Relaxed structures: Mg3YPd4

One point defect at a time was put into Mg3YPd4: Mg vacancy (site 3 of 3); Y vacancy; Pd vacancy. The perfect cell has 32 atoms. Its lattice was held, and the atoms relaxed.

Mg3YPd4 (P4/mmm), relaxed in PBEsol (VASP):
{"group": "P4/mmm", "cell": {"a": 4.632, "c": 6.328}, "sites": [["Mg", "1b", 0, 0, 0.5], ["Mg", "1c", 0.5, 0.5, 0], ["Mg", "1d", 0.5, 0.5, 0.5], ["Pd", "4i", 0, 0.5, 0.2649], ["Y", "1a", 0, 0, 0]]}

A neutral Mg vacancy (site 3 of 3) in Mg3YPd4 (P4/mmm), 32-atom cell, relaxed in r2SCAN (VASP):
{"group": "I4/mmm", "cell": {"a": 9.315, "c": 12.755}, "sites": [["Mg", "2a", 0, 0, 0], ["Mg", "4c", 0, 0.5, 0], ["Mg", "4d", 0, 0.5, 0.25], ["Mg", "4e", 0, 0, 0.2542], ["Mg", "8h", 0.2486, 0.2486, 0.5], ["Pd", "16n", 0, 0.2456, 0.3846], ["Pd", "16n", 0, 0.2485, 0.1161], ["Y", "8f", 0.25, 0.25, 0.25]]}

A neutral Mg vacancy (site 3 of 3) in Mg3YPd4 (P4/mmm), 32-atom cell, relaxed in PBEsol (VASP):
{"group": "I4/mmm", "cell": {"a": 9.265, "c": 12.656}, "sites": [["Mg", "2a", 0, 0, 0], ["Mg", "4c", 0, 0.5, 0], ["Mg", "4d", 0, 0.5, 0.25], ["Mg", "4e", 0, 0, 0.2543], ["Mg", "8h", 0.2483, 0.2483, 0.5], ["Pd", "16n", 0, 0.245, 0.3839], ["Pd", "16n", 0, 0.2485, 0.1169], ["Y", "8f", 0.25, 0.25, 0.25]]}

A neutral Y vacancy in Mg3YPd4 (P4/mmm), 32-atom cell, relaxed in r2SCAN (VASP):
{"group": "I4/mmm", "cell": {"a": 9.315, "c": 12.755}, "sites": [["Mg", "4d", 0, 0.5, 0.25], ["Mg", "4e", 0, 0, 0.2384], ["Mg", "8f", 0.25, 0.25, 0.25], ["Mg", "8h", 0.2439, 0.2439, 0], ["Pd", "16n", 0, 0.2469, 0.3656], ["Pd", "16n", 0, 0.2477, 0.1273], ["Y", "2b", 0, 0, 0.5], ["Y", "4c", 0, 0.5, 0]]}

A neutral Y vacancy in Mg3YPd4 (P4/mmm), 32-atom cell, relaxed in PBEsol (VASP):
{"group": "I4/mmm", "cell": {"a": 9.265, "c": 12.656}, "sites": [["Mg", "4d", 0, 0.5, 0.25], ["Mg", "4e", 0, 0, 0.2384], ["Mg", "8f", 0.25, 0.25, 0.25], ["Mg", "8h", 0.2446, 0.2446, 0], ["Pd", "16n", 0, 0.2469, 0.3664], ["Pd", "16n", 0, 0.2481, 0.1267], ["Y", "2b", 0, 0, 0.5], ["Y", "4c", 0, 0.5, 0]]}

A neutral Pd vacancy in Mg3YPd4 (P4/mmm), 32-atom cell, relaxed in r2SCAN (VASP):
{"group": "Imm2", "cell": {"a": 9.315, "b": 9.315, "c": 12.755}, "sites": [["Mg", "4c", 0.2471, 0.5, 0.5019], ["Mg", "4c", 0.2483, 0, 0.501], ["Mg", "4d", 0, 0.2451, 0.4959], ["Mg", "4d", 0, 0.2507, 0.0005], ["Mg", "4d", 0, 0.2531, 0.7487], ["Mg", "4d", 0, 0.2564, 0.2468], ["Pd", "2a", 0, 0, 0.1156], ["Pd", "2a", 0, 0, 0.6195], ["Pd", "2a", 0, 0, 0.884], ["Pd", "2b", 0, 0.5, 0.1154], ["Pd", "2b", 0, 0.5, 0.3837], ["Pd", "2b", 0, 0.5, 0.6207], ["Pd", "2b", 0, 0.5, 0.8815], ["Pd", "8e", 0.2456, 0.2482, 0.8836], ["Pd", "8e", 0.2483, 0.2505, 0.6165], ["Y", "4c", 0.2427, 0, 0.2533], ["Y", "4c", 0.2491, 0, 0.7504]]}

A neutral Pd vacancy in Mg3YPd4 (P4/mmm), 32-atom cell, relaxed in PBEsol (VASP):
{"group": "Imm2", "cell": {"a": 9.265, "b": 9.265, "c": 12.656}, "sites": [["Mg", "4c", 0.247, 0, 0.5005], ["Mg", "4c", 0.2475, 0.5, 0.5016], ["Mg", "4d", 0, 0.2446, 0.4961], ["Mg", "4d", 0, 0.2507, 0.0005], ["Mg", "4d", 0, 0.2525, 0.7489], ["Mg", "4d", 0, 0.2551, 0.2476], ["Pd", "2a", 0, 0, 0.1156], ["Pd", "2a", 0, 0, 0.6217], ["Pd", "2a", 0, 0, 0.8826], ["Pd", "2b", 0, 0.5, 0.1156], ["Pd", "2b", 0, 0.5, 0.3832], ["Pd", "2b", 0, 0.5, 0.6212], ["Pd", "2b", 0, 0.5, 0.8808], ["Pd", "8e", 0.2453, 0.2478, 0.8827], ["Pd", "8e", 0.2485, 0.2506, 0.6173], ["Y", "4c", 0.2432, 0, 0.2531], ["Y", "4c", 0.25, 0.5, 0.2502]]}
